Relaxed structures: Zr3TaS8

In Zr3TaS8, one Ta atom in 4 was replaced by Nb or Bi. All runs used one cell of 48 atoms, in which the atoms and the lattice relaxed.

Zr3TaS8 (R-3m), relaxed in r2SCAN+rVV10+SOC (our DFT code):
{"group": "R-3m", "cell": {"a": 7.186, "c": 17.95}, "sites": [["S", "6c", 0, 0, 0.2493], ["S", "18h", 0.0125, 0.5062, 0.2481], ["Ta", "3b", 0, 0, 0.5], ["Zr", "9d", 0, 0.5, 0.5]]}

Zr3TaS8 (R-3m), relaxed in HSE06+D3(BJ) (our DFT code):
{"group": "R-3m", "cell": {"a": 7.079, "c": 17.25}, "sites": [["S", "6c", 0, 0, 0.2473], ["S", "18h", 0.012, 0.506, 0.7517], ["Ta", "3a", 0, 0, 0], ["Zr", "9e", 0, 0.5, 0]]}

Zr3TaS8 (R-3m), relaxed in optB88-vdW (CP2K):
{"group": "R-3m", "cell": {"a": 7.197, "c": 17.902}, "sites": [["S", "6c", 0, 0, 0.2506], ["S", "18h", 0.0127, 0.5063, 0.2493], ["Ta", "3b", 0, 0, 0.5], ["Zr", "9d", 0, 0.5, 0.5]]}

Nb substituting for Ta in Zr3TaS8 (R-3m), 1 in 4, relaxed in r2SCAN+D3(BJ) (our DFT code):
{"group": "R-3m", "cell": {"a": 14.368, "c": 17.877}, "sites": [["Nb", "3b", 0, 0, 0.5], ["S", "6c", 0, 0, 0.2495], ["S", "18h", 0.0002, 0.5001, 0.7506], ["S", "18h", 0.0811, 0.1623, 0.4175], ["S", "18h", 0.0863, 0.1727, 0.9145], ["S", "36i", 0.0064, 0.2534, 0.7519], ["Ta", "9d", 0, 0.5, 0.5], ["Zr", "18g", 0, 0.2482, 0.5], ["Zr", "18h", 0.0836, 0.1672, 0.1673]]}

Nb substituting for Ta in Zr3TaS8 (R-3m), 1 in 4, relaxed in rVV10 (our DFT code):
{"group": "R-3m", "cell": {"a": 14.511, "c": 17.887}, "sites": [["Nb", "3b", 0, 0, 0.5], ["S", "6c", 0, 0, 0.2503], ["S", "18h", 0.0001, 0.5001, 0.7498], ["S", "18h", 0.0812, 0.1625, 0.4164], ["S", "18h", 0.0862, 0.1723, 0.9156], ["S", "36i", 0.0061, 0.2533, 0.7508], ["Ta", "9d", 0, 0.5, 0.5], ["Zr", "18g", 0, 0.2481, 0.5], ["Zr", "18h", 0.0836, 0.1673, 0.1673]]}

Nb substituting for Ta in Zr3TaS8 (R-3m), 1 in 4, relaxed in r2SCAN+rVV10+SOC (our DFT code):
{"group": "R-3m", "cell": {"a": 14.381, "c": 17.949}, "sites": [["Nb", "3b", 0, 0, 0.5], ["S", "6c", 0, 0, 0.2493], ["S", "18h", 0.0002, 0.5001, 0.7508], ["S", "18h", 0.0811, 0.1622, 0.4177], ["S", "18h", 0.0864, 0.1727, 0.9143], ["S", "36i", 0.0065, 0.2534, 0.7521], ["Ta", "9d", 0, 0.5, 0.5], ["Zr", "18g", 0, 0.2483, 0.5], ["Zr", "18h", 0.0836, 0.1672, 0.1672]]}

Nb substituting for Ta in Zr3TaS8 (R-3m), 1 in 4, relaxed in HSE06+D3(BJ) (our DFT code):
{"group": "R-3m", "cell": {"a": 14.162, "c": 17.25}, "sites": [["Nb", "3b", 0, 0, 0.5], ["S", "6c", 0, 0, 0.2529], ["S", "18h", 0.0003, 0.5002, 0.7474], ["S", "18h", 0.0808, 0.1617, 0.4142], ["S", "18h", 0.0861, 0.1723, 0.9176], ["S", "36i", 0.0063, 0.2536, 0.7484], ["Ta", "9d", 0, 0.5, 0.5], ["Zr", "18g", 0, 0.248, 0.5], ["Zr", "18h", 0.0837, 0.1675, 0.1677]]}

Nb substituting for Ta in Zr3TaS8 (R-3m), 1 in 4, relaxed in optB88-vdW (CP2K):
{"group": "R-3m", "cell": {"a": 14.403, "c": 17.903}, "sites": [["Nb", "3b", 0, 0, 0.5], ["S", "6c", 0, 0, 0.2507], ["S", "18h", 0.0002, 0.5001, 0.7495], ["S", "18h", 0.0814, 0.1628, 0.4161], ["S", "18h", 0.0864, 0.1727, 0.9155], ["S", "36i", 0.0066, 0.2536, 0.7509], ["Ta", "9d", 0, 0.5, 0.5], ["Zr", "18g", 0, 0.2479, 0.5], ["Zr", "18h", 0.0837, 0.1673, 0.1674]]}

Bi substituting for Ta in Zr3TaS8 (R-3m), 1 in 4, relaxed in r2SCAN+D3(BJ) (our DFT code):
{"group": "R-3m", "cell": {"a": 14.571, "c": 17.865}, "sites": [["Bi", "3b", 0, 0, 0.5], ["S", "6c", 0, 0, 0.2481], ["S", "18h", 0.0018, 0.5009, 0.7516], ["S", "18h", 0.0865, 0.173, 0.9145], ["S", "18h", 0.0914, 0.1828, 0.4158], ["S", "36i", 0.0083, 0.2524, 0.7533], ["Ta", "9d", 0, 0.5, 0.5], ["Zr", "18g", 0, 0.2517, 0.5], ["Zr", "18h", 0.0828, 0.1655, 0.1658]]}

Bi substituting for Ta in Zr3TaS8 (R-3m), 1 in 4, relaxed in rVV10 (our DFT code):
{"group": "R-3m", "cell": {"a": 14.718, "c": 17.848}, "sites": [["Bi", "3b", 0, 0, 0.5], ["S", "6c", 0, 0, 0.249], ["S", "18h", 0.0017, 0.5009, 0.7506], ["S", "18h", 0.0863, 0.1726, 0.9157], ["S", "18h", 0.0919, 0.1838, 0.4143], ["S", "36i", 0.008, 0.2522, 0.7523], ["Ta", "9d", 0, 0.5, 0.5], ["Zr", "18g", 0, 0.2516, 0.5], ["Zr", "18h", 0.0828, 0.1655, 0.1657]]}

Bi substituting for Ta in Zr3TaS8 (R-3m), 1 in 4, relaxed in r2SCAN+rVV10+SOC (our DFT code):
{"group": "R-3m", "cell": {"a": 14.583, "c": 17.933}, "sites": [["Bi", "3b", 0, 0, 0.5], ["S", "6c", 0, 0, 0.2478], ["S", "18h", 0.0017, 0.5009, 0.7518], ["S", "18h", 0.0865, 0.173, 0.9143], ["S", "18h", 0.0915, 0.183, 0.4159], ["S", "36i", 0.0083, 0.2524, 0.7536], ["Ta", "9d", 0, 0.5, 0.5], ["Zr", "18g", 0, 0.2517, 0.5], ["Zr", "18h", 0.0828, 0.1656, 0.1657]]}

Bi substituting for Ta in Zr3TaS8 (R-3m), 1 in 4, relaxed in HSE06+D3(BJ) (our DFT code):
{"group": "R-3m", "cell": {"a": 14.38, "c": 17.238}, "sites": [["Bi", "3b", 0, 0, 0.5], ["S", "6c", 0, 0, 0.2522], ["S", "18h", 0.0021, 0.501, 0.7486], ["S", "18h", 0.0864, 0.1727, 0.9175], ["S", "18h", 0.0914, 0.1828, 0.4127], ["S", "36i", 0.0081, 0.2525, 0.75], ["Ta", "9d", 0, 0.5, 0.5], ["Zr", "18g", 0, 0.2517, 0.5], ["Zr", "18h", 0.0826, 0.1653, 0.1663]]}

Bi substituting for Ta in Zr3TaS8 (R-3m), 1 in 4, relaxed in optB88-vdW (CP2K):
{"group": "R-3m", "cell": {"a": 14.613, "c": 17.856}, "sites": [["Bi", "3b", 0, 0, 0.5], ["S", "6c", 0, 0, 0.2495], ["S", "18h", 0.0017, 0.5009, 0.7503], ["S", "18h", 0.0866, 0.1731, 0.9156], ["S", "18h", 0.0924, 0.1849, 0.4139], ["S", "36i", 0.0086, 0.2524, 0.7522], ["Ta", "9d", 0, 0.5, 0.5], ["Zr", "18g", 0, 0.2519, 0.5], ["Zr", "18h", 0.0828, 0.1655, 0.1658]]}
